Rb4FeBi2 (P63/mmc)

The starting structure is that of K4ZnBi2 (C2221), with Zn replaced by Fe, and K replaced by Rb.

Method
VASP relaxed the atoms and the lattice in PBE, with PBE PAW potentials (Fe_pv, Rb_sv, Bi), a 520 eV cutoff, Gaussian smearing of 0.1 eV and 5×5×2 k-points along the computed cell's own vectors. The spins are collinear and spin–orbit coupling is left out, so no moment has an orbital part. An atom's moment is the part within a sphere round it, so the atoms' moments needn't add up to the cell's. In a test, such moments on V to Ni lay typically 0.2 to 0.4 μB from measured ordered moments. In a test, a search of spin orders like the one below ended with antiparallel spins for three in four known antiferromagnets, and with parallel ones for seven in eight ferromagnets.

Computing times, on virtual CPUs of a shared server
Method | k-points | Work | Runs | Total CPU time
PBE (VASP) | 5×5×2 | 1 cell of 14 atoms, relaxed | 5 | 5.7 h
A total includes any relaxation, mostly from another method's geometry, and further runs for band edges, spin states, other properties or references, whose cells and meshes can differ.

The PBE formation energy is against the pure elements, each relaxed by the same method, and has no fitted corrections. In a test on known compounds, such values lay typically 0.05 eV per atom from measured enthalpies, and over 0.18 in one case of ten. It doesn't show whether the crystal is stable against other compounds.

Results
Property | Method and value
Net spin moment of the 14-atom cell | PBE gives 6.64 μB
Formation energy | PBE gives −0.042 eV/atom
Volume | PBE gives 46.84 Å³ per atom

In PBE the state given has parallel spins, and no gap or one of under 0.1 eV. Its spins started with sizes of 3 μB on Fe. The crystal was first relaxed from a start with parallel spins, and two other patterns of signs were then tried at that geometry. The first state is the one given. The nearest other had antiparallel spins that cancel, and lay 12 meV per atom of Fe above it. An order that wasn't tried may lie lower. The relaxation kept the symmetry of the atoms and their starting spins. Any distortions of under 0.02 Å were then averaged out. The crystal started in the space group C2221 and ended in P63/mmc.

Structure
The crystal is hexagonal (P63/mmc). Its 14-atom cell in JSON:
{"lattice_angstrom": [[3.2342, -5.6018, 0.0], [3.2342, 5.6018, 0.0], [0.0, 0.0, 18.0973]], "species": ["Fe", "Fe", "Rb", "Rb", "Rb", "Rb", "Rb", "Rb", "Rb", "Rb", "Bi", "Bi", "Bi", "Bi"], "fractional": [[0.8333, 0.1667, 0.75], [0.1667, 0.8333, 0.25], [0.1667, 0.8333, 0.6104], [0.8333, 0.1667, 0.3896], [0.8333, 0.1667, 0.1104], [0.1667, 0.8333, 0.8896], [0.5, 0.5, 0.5], [0.5, 0.5, 0.0], [0.5, 0.5, 0.75], [0.5, 0.5, 0.25], [0.8333, 0.1667, 0.6076], [0.1667, 0.8333, 0.3924], [0.1667, 0.8333, 0.1076], [0.8333, 0.1667, 0.8924]]}

Spin moments in μB, in the same order of atoms:
PBE: 3.12 3.12 0.00 0.00 0.00 0.00 0.01 0.01 0.00 0.00 −0.01 −0.01 −0.01 −0.01